Li2YGaTe4 (I-4)

This crystal was modelled from Li2InGaTe4 (I-4) by replacing In by Y.

How was it computed?
r2SCAN: meta-GGA DFT (our DFT code), gave the structure
HSE06: hybrid DFT (our DFT code), at the r2SCAN geometry
PBEsol: plane-wave DFT (our DFT code), relaxed for itself

Computing times, on virtual CPUs of a shared AMD EPYC server
Method | k-points | One run
r2SCAN (our DFT code) | 6×6×6 | 89 s on 1 CPU
PBEsol (our DFT code) | 6×6×6 | 56 s on 1 CPU
SCAN+rVV10 (VASP) | 6×6×6 | not given
DD-PBE0 (VASP) | 3×3×3 | not given
HSE06 (our DFT code) | 3×3×3 | 78 s on 1 CPU
One run is the wall time to compute the 8-atom cell from scratch, at fixed geometry with those k-points, plus any analysis of its bands, orbitals and charges, which differs between methods. One run of DD-PBE0 (VASP) leaves out the run for its permittivity. Semilocal runs correct the energies, forces and stresses of HSE06 (our DFT code) for a coarse k-mesh, and a single run's time leaves them out.

Spin-orbit coupling is left out of the properties listed below, though the crystal holds Te. The HSE06 k-mesh is coarse, which can put its gap about 0.05 eV off.

Where are the atoms?
The crystal is tetragonal (I-4). Its primitive cell in POSCAR format:
Li2YGaTe4
1.0
-3.2483 3.2483 6.3887
3.2483 -3.2483 6.3887
3.2483 3.2483 -6.3887
Li Ga Y Te
2 1 1 4
Direct
0 0 0
0.25 0.75 0.5
0.75 0.25 0.5
0.5 0.5 0
0.6422 0.1183 0.027
0.8817 0.9087 0.5239
0.0913 0.6153 0.973
0.3847 0.3578 0.4761

Li has 4 Te at 2.77 to 2.85 Å; Y has 4 Te at 2.95 Å; Ga has 4 Te at 2.64 Å.

What is known of its stability?
At 0 K, r2SCAN finds no imaginary vibration at the zone centre.

What does the calculation predict?
Property | Method and value
Band gap (eV) | r2SCAN gives 1.88, HSE06 gives 2.38, PBEsol gives 1.53
Formation energy (eV/atom) | r2SCAN gives −1.010, PBEsol gives −0.787
Volume per atom (Å³) | r2SCAN gives 33.70, PBEsol gives 32.59
Mean static permittivity | r2SCAN gives 8.3, PBEsol gives 9.0
Bulk modulus (GPa) | PBEsol gives 26
Harmonic-mean electron mass (m_e) | r2SCAN gives 0.586, HSE06 gives 0.561, PBEsol gives 0.570

In r2SCAN the gap is indirect; the valence edge is mainly Te p; the conduction edge is mainly Y d, Ga s and Te p.